Relaxed structures: NbS2

A uniaxial stress strained a sheet of NbS2 in its plane, at right angles to a shortest lattice vector. Positive strain is tensile. The atoms and the rest of the lattice relaxed, so that the only stress is the imposed one.

A sheet of NbS2, -3% uniaxial strain in its plane, at right angles to a shortest lattice vector, relaxed in PBE (GPAW):
3
Lattice="2.8083 -1.6943 0 0 3.3887 0 0 0 16.1232" pbc="T T F"
S 0.944 1.694 6.492
Nb 1.856 0 8.062
S 0.944 1.694 9.631

A sheet of NbS2, -1.5% uniaxial strain in its plane, at right angles to a shortest lattice vector, relaxed in PBE (GPAW):
3
Lattice="2.8517 -1.6824 0 0 3.3648 0 0 0 16.1232" pbc="T T F"
S 0.955 1.682 6.496
Nb 1.893 0 8.062
S 0.955 1.682 9.627

A sheet of NbS2, +1.5% uniaxial strain in its plane, at right angles to a shortest lattice vector, relaxed in PBE (GPAW):
3
Lattice="2.9386 -1.6621 0 0 3.3242 0 0 0 16.1232" pbc="T T F"
S 0.976 1.662 6.506
Nb 1.966 0 8.062
S 0.976 1.662 9.618

A sheet of NbS2, +3% uniaxial strain in its plane, at right angles to a shortest lattice vector, relaxed in PBE (GPAW):
3
Lattice="2.982 -1.654 0 0 3.3081 0 0 0 16.1232" pbc="T T F"
S 0.988 1.654 6.511
Nb 2 0 8.062
S 0.988 1.654 9.612

A sheet of NbS2, +3% uniaxial strain in its plane, at right angles to a shortest lattice vector, other dimensions held, relaxed in PBE (GPAW):
3
Lattice="2.982 -1.6715 0 0 3.343 0 0 0 16.1232" pbc="T T F"
S 0.99 1.672 6.516
Nb 1.997 0 8.062
S 0.99 1.672 9.607
